Relaxed structures: Zn6S3Se2Te

Shear strain was applied to Zn6S3Se2Te between [0001] and [1-100]. The strain is the decrease of the right angle between them, in hundredths of a radian. Indices refer to the conventional cell of the ordered crystal (R3m). Only the atoms relaxed in the strained cells.

Zn6S3Se2Te (R3m), relaxed in HSE06 (VASP):
{"group": "R3m", "cell": {"a": 3.986, "c": 58.728}, "sites": [["S", "3a", 0, 0, 0.6773], ["S", "3a", 0, 0, 0.7933], ["S", "3a", 0, 0, 0.9583], ["Se", "3a", 0, 0, 0.1812], ["Se", "3a", 0, 0, 0.5709], ["Te", "3a", 0, 0, 0.4027], ["Zn", "3a", 0, 0, 0.2232], ["Zn", "3a", 0, 0, 0.4479], ["Zn", "3a", 0, 0, 0.613], ["Zn", "3a", 0, 0, 0.717], ["Zn", "3a", 0, 0, 0.8333], ["Zn", "3a", 0, 0, 0.9985]]}

Zn6S3Se2Te (R3m), relaxed in PBEsol (VASP):
{"group": "R3m", "cell": {"a": 3.938, "c": 58.045}, "sites": [["S", "3a", 0, 0, 0.6772], ["S", "3a", 0, 0, 0.7933], ["S", "3a", 0, 0, 0.9583], ["Se", "3a", 0, 0, 0.1812], ["Se", "3a", 0, 0, 0.571], ["Te", "3a", 0, 0, 0.4028], ["Zn", "3a", 0, 0, 0.2232], ["Zn", "3a", 0, 0, 0.448], ["Zn", "3a", 0, 0, 0.6131], ["Zn", "3a", 0, 0, 0.7168], ["Zn", "3a", 0, 0, 0.8332], ["Zn", "3a", 0, 0, 0.9985]]}

Zn6S3Se2Te (R3m), +1.5% shear strain between [0001] and [1-100], relaxed in HSE06 (VASP):
{"group": "Cm", "cell": {"a": 6.903, "b": 3.986, "c": 19.677, "beta": 95.86}, "sites": [["S", "2a", 0.1765, 0.5, 0.0318], ["S", "2a", 0.2939, 0.5, 0.3799], ["S", "2a", 0.458, 0.5, 0.8749], ["Se", "2a", 0.0704, 0.5, 0.7128], ["Se", "2a", 0.1804, 0, 0.5436], ["Te", "2a", 0.4008, 0, 0.2081], ["Zn", "2a", 0.1137, 0.5, 0.8391], ["Zn", "2a", 0.217, 0.5, 0.1509], ["Zn", "2a", 0.2239, 0, 0.6696], ["Zn", "2a", 0.3338, 0.5, 0.5], ["Zn", "2a", 0.4496, 0, 0.3437], ["Zn", "2a", 0.4986, 0.5, 0.9954]]}

Zn6S3Se2Te (R3m), +1.5% shear strain between [0001] and [1-100], relaxed in PBEsol (VASP):
{"group": "Cm", "cell": {"a": 6.821, "b": 3.938, "c": 19.448, "beta": 95.85}, "sites": [["S", "2a", 0.1765, 0.5, 0.0316], ["S", "2a", 0.2934, 0.5, 0.3798], ["S", "2a", 0.4584, 0.5, 0.8749], ["Se", "2a", 0.0703, 0.5, 0.7131], ["Se", "2a", 0.1806, 0, 0.5436], ["Te", "2a", 0.4006, 0, 0.2083], ["Zn", "2a", 0.1145, 0.5, 0.8394], ["Zn", "2a", 0.2166, 0.5, 0.1504], ["Zn", "2a", 0.2237, 0, 0.6695], ["Zn", "2a", 0.334, 0.5, 0.4997], ["Zn", "2a", 0.4491, 0, 0.3439], ["Zn", "2a", 0.4987, 0.5, 0.9956]]}

Zn6S3Se2Te (R3m), +1.5% shear strain between [0001] and [1-100], relaxed in r2SCAN (VASP):
{"group": "Cm", "cell": {"a": 6.862, "b": 3.961, "c": 19.547, "beta": 95.86}, "sites": [["S", "2a", 0.1768, 0.5, 0.0317], ["S", "2a", 0.2945, 0.5, 0.3802], ["S", "2a", 0.4573, 0.5, 0.8747], ["Se", "2a", 0.0698, 0.5, 0.7128], ["Se", "2a", 0.1802, 0, 0.5437], ["Te", "2a", 0.4014, 0, 0.2082], ["Zn", "2a", 0.113, 0.5, 0.8389], ["Zn", "2a", 0.2175, 0.5, 0.1507], ["Zn", "2a", 0.2233, 0, 0.6696], ["Zn", "2a", 0.3337, 0.5, 0.5002], ["Zn", "2a", 0.4503, 0, 0.344], ["Zn", "2a", 0.4989, 0.5, 0.9952]]}

Zn6S3Se2Te (R3m), +3% shear strain between [0001] and [1-100], relaxed in HSE06 (VASP):
{"group": "Cm", "cell": {"a": 6.904, "b": 3.986, "c": 19.644, "beta": 95.01}, "sites": [["S", "2a", 0.1754, 0.5, 0.0318], ["S", "2a", 0.2943, 0.5, 0.3799], ["S", "2a", 0.4584, 0.5, 0.8749], ["Se", "2a", 0.0704, 0.5, 0.7128], ["Se", "2a", 0.18, 0, 0.5436], ["Te", "2a", 0.398, 0, 0.2081], ["Zn", "2a", 0.1152, 0.5, 0.8391], ["Zn", "2a", 0.216, 0.5, 0.1509], ["Zn", "2a", 0.2251, 0, 0.6696], ["Zn", "2a", 0.3345, 0.5, 0.5], ["Zn", "2a", 0.4509, 0, 0.3436], ["Zn", "2a", 0.4984, 0.5, 0.9954]]}

Zn6S3Se2Te (R3m), +3% shear strain between [0001] and [1-100], relaxed in PBEsol (VASP):
{"group": "Cm", "cell": {"a": 6.822, "b": 3.938, "c": 19.416, "beta": 95.0}, "sites": [["S", "2a", 0.1755, 0.5, 0.0316], ["S", "2a", 0.2941, 0.5, 0.3798], ["S", "2a", 0.4586, 0.5, 0.8749], ["Se", "2a", 0.0697, 0.5, 0.7131], ["Se", "2a", 0.1801, 0, 0.5436], ["Te", "2a", 0.398, 0, 0.2083], ["Zn", "2a", 0.1158, 0.5, 0.8394], ["Zn", "2a", 0.2161, 0.5, 0.1504], ["Zn", "2a", 0.2244, 0, 0.6695], ["Zn", "2a", 0.3348, 0.5, 0.4997], ["Zn", "2a", 0.4508, 0, 0.3438], ["Zn", "2a", 0.4988, 0.5, 0.9956]]}

Zn6S3Se2Te (R3m), +3% shear strain between [0001] and [1-100], relaxed in r2SCAN (VASP):
{"group": "Cm", "cell": {"a": 6.862, "b": 3.961, "c": 19.515, "beta": 95.01}, "sites": [["S", "2a", 0.1759, 0.5, 0.0317], ["S", "2a", 0.2957, 0.5, 0.3802], ["S", "2a", 0.4572, 0.5, 0.8747], ["Se", "2a", 0.069, 0.5, 0.7128], ["Se", "2a", 0.1799, 0, 0.5437], ["Te", "2a", 0.3987, 0, 0.2082], ["Zn", "2a", 0.1138, 0.5, 0.8389], ["Zn", "2a", 0.2167, 0.5, 0.1507], ["Zn", "2a", 0.2238, 0, 0.6695], ["Zn", "2a", 0.3346, 0.5, 0.5002], ["Zn", "2a", 0.4525, 0, 0.344], ["Zn", "2a", 0.4989, 0.5, 0.9952]]}

Zn6S3Se2Te (R3m), +4.5% shear strain between [0001] and [1-100], relaxed in HSE06 (VASP):
{"group": "Cm", "cell": {"a": 6.905, "b": 3.986, "c": 19.612, "beta": 94.15}, "sites": [["S", "2a", 0.1748, 0.5, 0.0318], ["S", "2a", 0.2945, 0.5, 0.3799], ["S", "2a", 0.4588, 0.5, 0.8749], ["Se", "2a", 0.0703, 0.5, 0.7128], ["Se", "2a", 0.1792, 0, 0.5436], ["Te", "2a", 0.3953, 0, 0.2081], ["Zn", "2a", 0.1166, 0.5, 0.8391], ["Zn", "2a", 0.2153, 0.5, 0.151], ["Zn", "2a", 0.2262, 0, 0.6695], ["Zn", "2a", 0.3349, 0.5, 0.5], ["Zn", "2a", 0.4519, 0, 0.3436], ["Zn", "2a", 0.4988, 0.5, 0.9954]]}

Zn6S3Se2Te (R3m), +4.5% shear strain between [0001] and [1-100], relaxed in PBEsol (VASP):
{"group": "Cm", "cell": {"a": 6.822, "b": 3.938, "c": 19.384, "beta": 94.15}, "sites": [["S", "2a", 0.1741, 0.5, 0.0316], ["S", "2a", 0.2955, 0.5, 0.3797], ["S", "2a", 0.4586, 0.5, 0.8749], ["Se", "2a", 0.0695, 0.5, 0.7131], ["Se", "2a", 0.1797, 0, 0.5436], ["Te", "2a", 0.3944, 0, 0.2084], ["Zn", "2a", 0.117, 0.5, 0.8394], ["Zn", "2a", 0.2144, 0.5, 0.1505], ["Zn", "2a", 0.2256, 0, 0.6695], ["Zn", "2a", 0.3358, 0.5, 0.4997], ["Zn", "2a", 0.4534, 0, 0.3438], ["Zn", "2a", 0.4985, 0.5, 0.9956]]}

Zn6S3Se2Te (R3m), +4.5% shear strain between [0001] and [1-100], relaxed in r2SCAN (VASP):
{"group": "Cm", "cell": {"a": 6.863, "b": 3.961, "c": 19.483, "beta": 94.16}, "sites": [["S", "2a", 0.175, 0.5, 0.0317], ["S", "2a", 0.2964, 0.5, 0.3802], ["S", "2a", 0.4583, 0.5, 0.8747], ["Se", "2a", 0.0682, 0.5, 0.7128], ["Se", "2a", 0.1785, 0, 0.5437], ["Te", "2a", 0.396, 0, 0.2083], ["Zn", "2a", 0.1163, 0.5, 0.8389], ["Zn", "2a", 0.216, 0.5, 0.1507], ["Zn", "2a", 0.2241, 0, 0.6695], ["Zn", "2a", 0.3344, 0.5, 0.5002], ["Zn", "2a", 0.4544, 0, 0.3439], ["Zn", "2a", 0.499, 0.5, 0.9953]]}
